Computed properties of K2SeBr3I3 (R3m)

This crystal was modelled from K2TeBr3I3 (R3m; itself made from Cs2PtI6 by substitution) by replacing Te by Se.

VASP relaxed the cell in PBEsol, with PBE PAW potentials (K_sv, Se, Br, I), a 450 eV cutoff, Gaussian smearing of 0.1 eV. That geometry also served for the hybrid HSE06@PBE (GPAW). A copy was also relaxed with the machine-learned potential PET-OMat-S.

Computing times, on virtual CPUs of a shared server
Method | k-points | One run
PBEsol (VASP) | 5×5×5 | not given
HSE06@PBE (GPAW) | 3×3×3 | 3.1 min on 4 CPUs
PET-OMat-S | n/a | under 1 s on 1 CPU
One run is the wall time to compute the 9-atom cell from scratch, at fixed geometry with those k-points, plus any analysis of its bands, orbitals and charges, which differs between methods.

A machine-learned potential finds that this structure, once disturbed, distorts and gains at least 13 meV per atom. The HSE06@PBE k-mesh misses a band edge, which was reached by a step of 0.24 eV along the PBEsol bands. Spin-orbit coupling is left out of the properties listed below, though the crystal holds I. The formation energy's elemental references include the Br2 molecule and the I2 molecule.

data_K2SeBr3I3
_symmetry_space_group_name_H-M 'R3m'
_symmetry_Int_Tables_number 160
_cell_length_a 7.707
_cell_length_b 7.707
_cell_length_c 18.554
_cell_angle_alpha 90
_cell_angle_beta 90
_cell_angle_gamma 120
loop_
_atom_site_label
_atom_site_fract_x
_atom_site_fract_y
_atom_site_fract_z
K1 0 0 0.2492
K2 0 0 0.7634
Br1 0.5074 0.0147 0.2481
Se1 0 0 0.9963
I1 0.1679 0.3357 0.0822

At 0 K, PET-OMat-S finds it unstable, with imaginary vibration at the zone centre (down to 31i cm⁻¹).

Property | Method and value
Band gap (eV) | PBEsol gives 0.86, HSE06@PBE gives 1.69
Formation energy (eV/atom) | PBEsol gives −0.943, PET-OMat-S gives −0.894
Volume per atom (Å³) | PBEsol gives 35.35, PET-OMat-S gives 39.21
Harmonic-mean hole mass (m_e) | PBEsol gives 0.81

In PBEsol the gap is indirect; the valence edge is mainly I p and Br p.